Monoclinic Al6C3SeS2 from first principles

Al6C3SeS2 was built from Al2CSe (R3m; itself made from GaAs by substitution) by replacing 66.7% of the Se by S in an ordered pattern.

Method
GPAW relaxed the cell in PBE, with GPAW's PBE PAW data sets, plane waves to 500 eV, Gaussian smearing of 0.02 eV. A copy was also relaxed with the machine-learned potential PET-OMAD-S+D3(BJ) and PBE+D3 (VASP).

Computing times, on virtual CPUs of a shared server
Method | k-points | One run
PBE (GPAW) | 5×5×4 | 2.3 min on 2 CPUs
PBE+D3 (VASP) | 5×5×4 | not given
revTPSS (VASP) | 5×5×4 | not given
PET-OMAD-S+D3(BJ) | n/a | under 1 s on 1 CPU
One run is the wall time to compute the 12-atom cell from scratch, at fixed geometry with those k-points, plus any analysis of its bands, orbitals and charges, which differs between methods.

The formation energy's elemental references include diamond-cubic C and the S8 molecule.

Structure
The crystal is monoclinic (Cm). Its primitive cell in POSCAR format:
Al6C3SeS2
1.0
-0.0003 6.0324 -0.0004
5.2241 -3.0165 -0.0004
-1.7406 -1.0049 -6.1826
C Al Se S
3 6 1 2
Direct
0.292 0.9605 0.8787
0.6271 0.6253 0.8787
0.9596 0.293 0.8788
0.9779 0.9787 0.9359
0.3114 0.6447 0.9317
0.6453 0.3112 0.9359
0.1807 0.857 0.5677
0.5236 0.514 0.5677
0.8634 0.1967 0.5679
0.453 0.7863 0.3603
0.7917 0.4576 0.3734
0.1243 0.1251 0.3734

Properties
Property | PBE | PET-OMAD-S+D3(BJ) | PBE+D3
Band gap (eV) | 0.97 | n/a | 0.92
Formation energy (eV/atom) | −0.415 | −0.401 | −0.464
Volume per atom (Å³) | 16.24 | 15.35 | 15.83
Bulk modulus (GPa) | 82 | 101 | n/a
Harmonic-mean hole mass (m_e) | 0.47 | n/a | 0.47
Shear modulus (GPa) | 54 | 59 | n/a

In PBE the gap is indirect; the valence edge is mainly C p.

Stability
At 0 K, PBE finds no imaginary vibration at the zone centre.